Relaxed structures: Ir3Si

In Ir3Si, every Si atom was replaced by Ga or Ge. Each began in the structure of Ir3Si, and the atoms and the lattice relaxed within its symmetry.

Ir3Si (I4/mcm), relaxed in LDA (Quantum ESPRESSO):
{"group": "I4/mcm", "cell": {"a": 5.196, "c": 7.93}, "sites": [["Ir", "4a", 0, 0, 0.25], ["Ir", "8h", 0.1849, 0.3151, 0.5], ["Si", "4b", 0, 0.5, 0.25]]}

Ir3Ga (I4/mcm), relaxed in PBEsol (VASP):
{"group": "I4/mcm", "cell": {"a": 5.239, "c": 8.219}, "sites": [["Ga", "4b", 0, 0.5, 0.25], ["Ir", "4a", 0, 0, 0.25], ["Ir", "8h", 0.1945, 0.3055, 0.5]]}

Ir3Ga (I4/mcm), relaxed in LDA (Quantum ESPRESSO):
{"group": "I4/mcm", "cell": {"a": 5.207, "c": 8.154}, "sites": [["Ga", "4b", 0, 0.5, 0.25], ["Ir", "4a", 0, 0, 0.25], ["Ir", "8h", 0.1942, 0.3058, 0.5]]}

Ir3Ge (I4/mcm), relaxed in LDA (Quantum ESPRESSO):
{"group": "I4/mcm", "cell": {"a": 5.231, "c": 8.118}, "sites": [["Ge", "4b", 0, 0.5, 0.25], ["Ir", "4a", 0, 0, 0.25], ["Ir", "8h", 0.1881, 0.3119, 0.5]]}

Ir3Ge (I4/mcm), relaxed in MS1 (VASP):
{"group": "I4/mcm", "cell": {"a": 5.239, "c": 8.113}, "sites": [["Ge", "4b", 0, 0.5, 0.25], ["Ir", "4a", 0, 0, 0.25], ["Ir", "8h", 0.1889, 0.3111, 0.5]]}

Ir3Ge (I4/mcm), held on the lattice of Ir3Si, relaxed in r2SCAN (VASP):
{"group": "I4/mcm", "cell": {"a": 5.254, "c": 7.992}, "sites": [["Ge", "4b", 0, 0.5, 0.25], ["Ir", "4a", 0, 0, 0.25], ["Ir", "8h", 0.1889, 0.3111, 0.5]]}

Ir3Ge (I4/mcm), held on the lattice of Ir3Si, relaxed in PBEsol (VASP):
{"group": "I4/mcm", "cell": {"a": 5.225, "c": 7.983}, "sites": [["Ge", "4b", 0, 0.5, 0.25], ["Ir", "4a", 0, 0, 0.25], ["Ir", "8h", 0.1901, 0.3099, 0.5]]}

Ir3Ge (I4/mcm), held on the lattice of Ir3Si, relaxed in LDA (Quantum ESPRESSO):
{"group": "I4/mcm", "cell": {"a": 5.196, "c": 7.93}, "sites": [["Ge", "4b", 0, 0.5, 0.25], ["Ir", "4a", 0, 0, 0.25], ["Ir", "8h", 0.1896, 0.3104, 0.5]]}
